Sm2Co2Ge (Fdd2)

The starting structure is that of Ca2Pd2Ge (Fdd2), with Ca replaced by Sm, and Pd replaced by Co.

Method
VASP relaxed the atoms and the lattice in PBE, with PBE PAW potentials (Co, Ge_d, Sm_3), a 520 eV cutoff, Gaussian smearing of 0.1 eV and 6×6×6 k-points along the computed cell's own vectors. The spins are collinear and spin–orbit coupling is left out, so no moment has an orbital part. An atom's moment is the part within a sphere round it, so the atoms' moments needn't add up to the cell's.

Computing times, on virtual CPUs of a shared server
Method | k-points | Work | Runs | Total CPU time
PBE (VASP) | 6×6×6 | 1 cell of 10 atoms, relaxed | 7 | 8.2 h
A total includes any relaxation, mostly from another method's geometry, and further runs for band edges, spin states, other properties or references, whose cells and meshes can differ.

The 4f electrons of Sm are frozen in the core, as in Sm³⁺, so no computed moment includes theirs. By Hund's rules the free ion has 0.71 μB, from spin and orbit together, and a crystal's field can lower that. The PBE formation energy is against the pure elements, each relaxed by the same method, and has no fitted corrections. In a test on known compounds, such values lay typically 0.05 eV per atom from measured enthalpies, and over 0.18 in one case of ten. It doesn't show whether the crystal is stable against other compounds.

Structure
The crystal is orthorhombic, Fdd2 (No. 43), with a = 9.699 Å, b = 14.760 Å, c = 5.349 Å. These and the sites are of the conventional cell, and the computed one has 10 atoms.

Element | Site | Position | Spin moment in PBE, without the 4f electrons of Sm (μB)
Co | 16b | 0.0840, 0.1311, 0.5990 | 0.00
Ge | 8a | 0, 0, 0.3664 | 0.00
Sm | 16b | 0.0806, 0.1995, 0.0924 | 0.00

Results
Net spin moment of the 10-atom cell, without the 4f electrons of Sm: PBE gives 0.00 μB
Formation energy: PBE gives −0.379 eV/atom
Volume: PBE gives 19.14 Å³ per atom

In PBE the state given has no atom with a moment of 0.1 μB or more, and no gap or one of under 0.1 eV. Its spins started with sizes of 2.5 μB on Co. The crystal was first relaxed from a start with parallel spins, and two other patterns of signs were then tried at that geometry. Both ended with much the same moments as the first. An order that wasn't tried may lie lower. The relaxation kept the symmetry of the atoms and their starting spins. Any distortions of under 0.02 Å were then averaged out.